C5H4N2O3Te2 (P-1)

C5H4N2O3Te2 was modelled from C5H4N2O3S2 (P-1) by replacing S by Te.

HSE06+D3: hybrid DFT (VASP), gave the structure
r2SCAN+D3(BJ): meta-GGA DFT (our DFT code), relaxed for itself

Computing times, on virtual CPUs of a shared AMD EPYC server
Method | k-points | One run
HSE06+D3 (VASP) | 3×2×2 | not given
r2SCAN+D3(BJ) (our DFT code) | 4×3×3 | 2.3 min on 1 CPU
r2SCAN+D4 (VASP) | 4×3×3 | not given
mTASK (VASP) | 4×3×3 | not given
r2SCAN0 (VASP) | 3×2×2 | not given
One run is the wall time to compute the 32-atom cell from scratch, at fixed geometry with those k-points, plus any analysis of its bands, orbitals and charges, which differs between methods. Semilocal runs correct the energies, forces and stresses of HSE06+D3 (VASP) for a coarse k-mesh, and a single run's time leaves them out.

An atom moved by 1.6 Å as the cell relaxed, so its bonds may not be those that it was built with. Spin-orbit coupling is left out of the properties listed below, though the crystal holds Te. The formation energy's elemental references include diamond-cubic C. HSE06+D3 (VASP): In tests on layered crystals, this functional mostly had a layer's own lattice within 1%, but put the layers 2 to 3% too far apart. The HSE06+D3 k-mesh is coarse, which can put its gap about 0.05 eV off.

data_C5H4N2O3Te2
_symmetry_space_group_name_H-M 'P-1'
_symmetry_Int_Tables_number 2
_cell_length_a 6.374
_cell_length_b 8.16
_cell_length_c 10.107
_cell_angle_alpha 67.75
_cell_angle_beta 87.02
_cell_angle_gamma 69.72
loop_
_atom_site_label
_atom_site_fract_x
_atom_site_fract_y
_atom_site_fract_z
H1 0.0146 0.1332 0.5189
H2 0.1364 0.6243 0.5215
H3 0.2818 0.0657 0.7191
H4 0.3788 0.0871 0.8664
C1 0.7532 0.255 0.3673
C2 0.5636 0.4316 0.2823
C3 0.5216 0.613 0.2629
C4 0.3497 0.3073 0.6736
C5 0.123 0.6286 0.0973
N1 0.1112 0.7444 0.5391
N2 0.3484 0.1354 0.7591
O1 0.7717 0.1081 0.3473
O2 0.2639 0.386 0.5488
O3 0.052 0.3216 0.9723
Te1 0.357 0.3482 0.1871
Te2 0.2241 0.8253 0.1471

Method | Band gap (eV) | Formation energy (eV/atom) | Volume per atom (Å³) | Harmonic-mean hole mass (m_e)
HSE06+D3 | 2.86 | n/a | 14.20 | n/a
r2SCAN+D3(BJ) | 2.09 | −0.280 | 13.72 | 2.28

In HSE06+D3 the gap is indirect. mTASK in the program VASP disagrees on the harmonic-mean hole mass, giving 3.02 m_e. r2SCAN0 typically makes a semiconductor's gap 0.7 eV too wide. The hybrid r2SCAN0 in the program VASP disagrees on the band gap, giving 3.70 eV. The machine-learned potential MACE-MPA-0+D3(BJ) has no result, as it relaxes the parent to another structure.

At 0 K, rVV10 in our DFT code finds no imaginary vibration at the zone centre.